Relaxed structures: Ge4SSeTe2

Films of Ge4SSeTe2 with (010) faces were cut to different thicknesses. Each has the bulk's composition, and bare surfaces. Indices refer to the conventional cell of the ordered crystal (Cm). The in-plane lattice was held at the bulk's, and all atoms relaxed.

Ge4SSeTe2 (Cm), relaxed in PBEsol (GPAW):
{"group": "Cm", "cell": {"a": 13.275, "b": 4.024, "c": 7.106, "beta": 99.91}, "sites": [["Ge", "2a", 0.0015, 0.5, 0.497], ["Ge", "2a", 0.2446, 0.5, 0.254], ["Ge", "2a", 0.2575, 0, 0.7175], ["Ge", "2a", 0.4893, 0.5, 0.9569], ["S", "2a", 0.3813, 0.5, 0.6451], ["Se", "2a", 0.1201, 0, 0.4011], ["Te", "2a", 0.1333, 0.5, 0.8867], ["Te", "2a", 0.3723, 0, 0.1417]]}

The (010) surface of Ge4SSeTe2 (Cm), 4.0 Å film, relaxed in PBEsol (GPAW):
16
Lattice="6.8545 0.0874 0 -2.1732 13.6015 0 0 0 15.0068" pbc="T T F"
Te 5.641 1.871 6.297
Te -1.099 11.762 6.285
Ge 3.459 0.055 6.632
Se 3.402 5.178 6.704
Ge 1.318 3.456 6.797
Ge 3.463 10.301 6.751
Ge -0.923 6.944 6.946
S 1.123 8.343 6.91
Ge 0.164 0.143 8.061
S 2.21 1.542 8.097
Ge 0.231 10.257 8.209
Ge 4.549 3.501 8.256
Se 2.316 11.979 8.303
Ge 2.373 6.855 8.375
Te -0.013 4.962 8.722
Te 4.555 8.672 8.71

The (010) surface of Ge4SSeTe2 (Cm), 6.0 Å film, relaxed in PBEsol (GPAW):
24
Lattice="6.8545 0.0874 0 -2.1732 13.6015 0 0 0 17.0135" pbc="T T F"
Te 5.626 1.658 6.443
Ge -0.74 7.049 6.518
Te -1.118 11.705 6.461
Se 3.349 5.003 6.644
Ge 1.495 3.533 6.667
Ge 3.547 10.496 6.679
Ge 3.448 0.342 6.79
S 1.091 8.273 6.766
S 2.259 1.841 8.507
Ge 4.464 3.417 8.507
Te -0.08 5.046 8.507
Ge 2.237 6.713 8.507
Te 4.54 8.527 8.507
Ge 0.072 10.018 8.507
Se 2.324 12.089 8.507
Ge 4.621 13.653 8.507
Ge 3.448 0.342 10.223
S 1.091 8.273 10.247
Ge 1.495 3.533 10.347
Ge 3.547 10.496 10.334
Se 3.349 5.003 10.369
Ge -0.74 7.049 10.496
Te 5.626 1.658 10.57
Te -1.118 11.705 10.553

The (010) surface of Ge4SSeTe2 (Cm), 8.0 Å film, relaxed in PBEsol (GPAW):
32
Lattice="6.8545 0.0874 0 -2.1732 13.6015 0 0 0 19.0203" pbc="T T F"
Te 5.587 1.846 6.301
Te -1.058 11.754 6.294
Se 3.32 5.138 6.582
Ge -0.798 6.958 6.659
S 1.161 8.293 6.726
Ge 3.505 10.406 6.704
Ge 3.425 0.148 6.803
Ge 1.357 3.4 6.751
Ge 0.103 0.158 8.109
Ge 4.489 3.546 8.226
Ge 0.243 10.199 8.175
S 2.17 1.624 8.318
Ge 2.35 6.818 8.26
Se 2.344 11.98 8.402
Te 4.611 8.565 8.495
Te -0.042 4.991 8.55
Te 5.698 1.764 10.525
Te -1.129 11.792 10.47
Se 3.431 5.179 10.618
S 1.084 8.424 10.702
Ge 1.33 3.398 10.846
Ge 3.403 10.346 10.794
Ge 1.263 13.618 10.76
Ge -0.984 6.958 10.911
Ge 2.339 6.949 12.217
S 2.248 1.493 12.295
Ge 4.592 3.605 12.317
Ge 0.271 10.201 12.27
Ge 0.288 0.157 12.361
Se 2.234 11.939 12.439
Te 0.029 4.953 12.726
Te 4.501 8.647 12.719

The (010) surface of Ge4SSeTe2 (Cm), 10.0 Å film, relaxed in PBEsol (GPAW):
40
Lattice="6.8545 0.0874 0 -2.1732 13.6015 0 0 0 21.027" pbc="T T F"
Te 5.617 1.738 6.378
Te -1.076 11.699 6.398
Ge -0.765 7.032 6.571
Ge 1.475 3.403 6.703
Se 3.319 5.038 6.675
Ge 3.474 10.531 6.66
Ge 3.442 0.224 6.792
S 1.127 8.258 6.819
Ge 0.105 0.119 8.309
S 2.259 1.675 8.431
Ge 4.471 3.446 8.38
Te 4.514 8.615 8.431
Ge 0.165 10.157 8.401
Te -0.054 4.984 8.459
Ge 2.27 6.77 8.471
Se 2.304 12.078 8.49
Ge 3.52 0.232 10.514
Te 5.721 1.69 10.514
Ge 1.419 3.553 10.514
Se 3.356 5.03 10.514
Ge -0.867 7.016 10.514
S 1.046 8.234 10.514
Ge 3.527 10.492 10.514
Te -1.089 11.775 10.514
Se 2.304 12.078 12.537
S 2.259 1.675 12.596
Ge 4.471 3.446 12.647
Te -0.054 4.984 12.568
Ge 2.27 6.77 12.556
Te 4.514 8.615 12.596
Ge 0.165 10.157 12.626
Ge 0.105 0.119 12.718
Ge 3.442 0.224 14.235
S 1.127 8.258 14.208
Ge 1.475 3.403 14.324
Se 3.319 5.038 14.352
Ge 3.474 10.531 14.367
Ge -0.765 7.032 14.456
Te 5.617 1.738 14.649
Te -1.076 11.699 14.629
